Relaxed structures: BiSb3S2Te4

One point defect at a time was put into BiSb3S2Te4: S vacancy (next to 3 Sb); Sb vacancy (site 2 of 3); Te vacancy (site 4 of 4). The perfect cell has 30 atoms. Its lattice was held, and the atoms relaxed.

A neutral S vacancy (next to 3 Sb) in BiSb3S2Te4 (Cm), 30-atom cell, relaxed in PBE+D3(BJ) (VASP):
29
Lattice="-6.2685 -3.6225 0.0005 0.0029 7.24 0.0005 2.0908 -1.2071 -19.2294" pbc="T T T"
Sb -4.174 -0.005 -17.281
Sb -0.014 0.008 -17.275
Sb -2.083 3.618 -17.281
Te -4.178 -2.41 -15.539
Te -2.082 1.202 -15.501
Te -0.002 4.823 -15.539
S -2.117 -1.223 -12.967
S -4.107 2.371 -12.986
S 0.001 2.445 -12.967
Bi -4.162 0.008 -11.606
Bi -0.026 0.015 -11.588
Bi -2.088 3.601 -11.606
Te -2.075 1.198 -9.466
Te -4.171 -2.431 -9.42
Te 0.02 4.828 -9.42
Sb -2.059 -1.208 -7.433
Sb 0.017 2.387 -7.433
Sb -4.246 2.452 -7.427
S -4.19 -0.025 -6.279
S -2.073 3.641 -6.279
Te -2.061 1.19 -3.852
Te -4.217 -2.442 -3.848
Te 0.006 4.874 -3.848
Sb -2.093 -1.208 -2.102
Sb -4.191 2.42 -2.076
Sb 0 2.416 -2.102
Te -4.182 -0.013 -0.063
Te -0.003 0.002 -0.099
Te -2.08 3.628 -0.063

A neutral Sb vacancy (site 2 of 3) in BiSb3S2Te4 (Cm), 30-atom cell, relaxed in PBE+D3(BJ) (VASP):
29
Lattice="-6.2685 -3.6225 0.0005 0.0029 7.24 0.0005 2.0908 -1.2071 -19.2294" pbc="T T T"
Te -2.036 -1.188 -19.218
Te 2.02 -1.166 -19.203
Te 0.011 2.357 -19.218
Sb -4.111 -0.017 -17.027
Sb -2.041 3.568 -17.027
Te -4.29 -2.515 -15.609
Te 0.033 4.973 -15.609
Te -1.893 1.093 -15.544
S -2.101 -1.227 -13.123
S -4.199 2.424 -13.143
S 0.012 2.433 -13.123
Bi -4.188 -0.002 -11.757
Bi -2.092 3.628 -11.757
Bi 0.008 -0.005 -11.738
Te -4.189 -2.414 -9.594
Te -2.112 1.219 -9.57
Te -0.004 4.834 -9.594
Sb -2.091 -1.181 -7.569
Sb -4.166 2.405 -7.579
Sb -0.022 2.402 -7.569
S -4.183 -0.003 -6.296
S -0.055 0.032 -6.281
S -2.089 3.624 -6.296
Te -4.183 -2.423 -3.68
Te 0.007 4.834 -3.68
Te -2.119 1.224 -3.621
Sb -2.091 -1.251 -1.881
Sb 0.038 2.436 -1.881
Sb -4.236 2.445 -1.841

A neutral Te vacancy (site 4 of 4) in BiSb3S2Te4 (Cm), 30-atom cell, relaxed in PBE+D3(BJ) (VASP):
29
Lattice="-6.2685 -3.6225 0.0005 0.0029 7.24 0.0005 2.0908 -1.2071 -19.2294" pbc="T T T"
Sb -4.174 -0.004 -17.258
Sb 0 0 -17.26
Sb -2.084 3.616 -17.258
Te -4.184 -2.422 -15.503
Te -2.076 1.198 -15.52
Te 0.006 4.834 -15.503
S -2.089 -1.204 -12.994
S -4.153 2.398 -13.034
S -0.002 2.411 -12.994
Bi -3.855 0.189 -11.595
Bi -0.353 0.204 -11.568
Bi -2.092 3.244 -11.595
Te -4.172 -2.408 -9.442
Te 0 4.817 -9.442
Sb -2.085 -1.213 -7.546
Sb -4.175 2.41 -7.549
Sb 0.008 2.412 -7.546
S 0.28 -0.162 -6.25
S -4.453 -0.161 -6.243
S -2.087 3.937 -6.243
Te -2.093 1.208 -3.887
Te -4.18 -2.419 -3.77
Te 0.005 4.83 -3.77
Sb -2.092 -1.207 -2.061
Sb -0.001 2.416 -2.061
Sb -4.178 2.412 -2.043
Te -4.19 -0.01 -0.045
Te -6.251 3.609 -0.044
Te -2.086 3.633 -0.045
